Relaxed structures: HfSn3Se8

In HfSn3Se8, every Se atom was replaced by S or Te. Each began in the structure of HfSn3Se8, and the atoms and the lattice relaxed within its symmetry.

HfSn3Se8 (P2/m), relaxed in PBE+D3(BJ) (VASP):
{"group": "P2/m", "cell": {"a": 6.663, "b": 3.801, "c": 11.994, "beta": 90.69}, "sites": [["Hf", "1c", 0, 0, 0.5], ["Se", "2m", 0.3254, 0, 0.3682], ["Se", "2m", 0.3297, 0, 0.8671], ["Se", "2n", 0.1587, 0.5, 0.6311], ["Se", "2n", 0.1697, 0.5, 0.1338], ["Sn", "1a", 0, 0, 0], ["Sn", "1e", 0.5, 0.5, 0], ["Sn", "1h", 0.5, 0.5, 0.5]]}

HfSn3S8 (P2/m), relaxed in PBE+D3(BJ) (VASP):
{"group": "P2/m", "cell": {"a": 6.353, "b": 3.645, "c": 11.602, "beta": 90.8}, "sites": [["Hf", "1c", 0, 0, 0.5], ["S", "2m", 0.3297, 0, 0.8726], ["S", "2m", 0.3315, 0, 0.3736], ["S", "2n", 0.1606, 0.5, 0.626], ["S", "2n", 0.1697, 0.5, 0.1281], ["Sn", "1a", 0, 0, 0], ["Sn", "1e", 0.5, 0.5, 0], ["Sn", "1h", 0.5, 0.5, 0.5]]}

HfSn3S8 (P2/m), held on the lattice of HfSn3Se8, relaxed in PBE+D3(BJ) (VASP):
{"group": "P2/m", "cell": {"a": 6.657, "b": 3.805, "c": 11.989, "beta": 90.65}, "sites": [["Hf", "1c", 0, 0, 0.5], ["S", "2m", 0.3309, 0, 0.8808], ["S", "2m", 0.3313, 0, 0.383], ["S", "2n", 0.1601, 0.5, 0.6157], ["S", "2n", 0.1686, 0.5, 0.1196], ["Sn", "1a", 0, 0, 0], ["Sn", "1e", 0.5, 0.5, 0], ["Sn", "1h", 0.5, 0.5, 0.5]]}
